Relaxed structures: InGaAs2

Biaxial strain was applied to InGaAs2 in the (10-10) plane. Positive strain is tensile. The atoms and the rest of the lattice relaxed, so that the only stress is the imposed one.

InGaAs2 (P3m1), -1% biaxial strain in the (10-10) plane, relaxed in PBE (VASP):
{"group": "Cm", "cell": {"a": 7.346, "b": 4.17, "c": 6.877, "beta": 90.04}, "sites": [["As", "2a", 0.1642, 0.5, 0.6404], ["As", "2a", 0.3353, 0, 0.1119], ["Ga", "2a", 0.1672, 0.5, 0.0009], ["In", "2a", 0.3332, 0, 0.4988]]}

InGaAs2 (P3m1), -2% biaxial strain in the (10-10) plane, relaxed in PBE (VASP):
{"group": "Cm", "cell": {"a": 7.396, "b": 4.128, "c": 6.807, "beta": 90.06}, "sites": [["As", "2a", 0.1612, 0.5, 0.6399], ["As", "2a", 0.338, 0, 0.1111], ["Ga", "2a", 0.1685, 0.5, 0.0017], ["In", "2a", 0.3323, 0, 0.4993]]}

InGaAs2 (P3m1), -3% biaxial strain in the (10-10) plane, relaxed in PBE (VASP):
{"group": "Cm", "cell": {"a": 7.451, "b": 4.086, "c": 6.738, "beta": 90.1}, "sites": [["As", "2a", 0.1578, 0.5, 0.6393], ["As", "2a", 0.3409, 0, 0.1103], ["Ga", "2a", 0.1702, 0.5, 0.0026], ["In", "2a", 0.3311, 0, 0.4998]]}

InGaAs2 (P3m1), -3% biaxial strain in the (10-10) plane, other dimensions held, relaxed in PBE (VASP):
{"group": "Cm", "cell": {"a": 7.296, "b": 4.086, "c": 6.738, "beta": 90.0}, "sites": [["As", "2a", 0.1611, 0.5, 0.3594], ["As", "2a", 0.3381, 0, 0.8893], ["Ga", "2a", 0.1687, 0.5, 0.9977], ["In", "2a", 0.3321, 0, 0.5015]]}
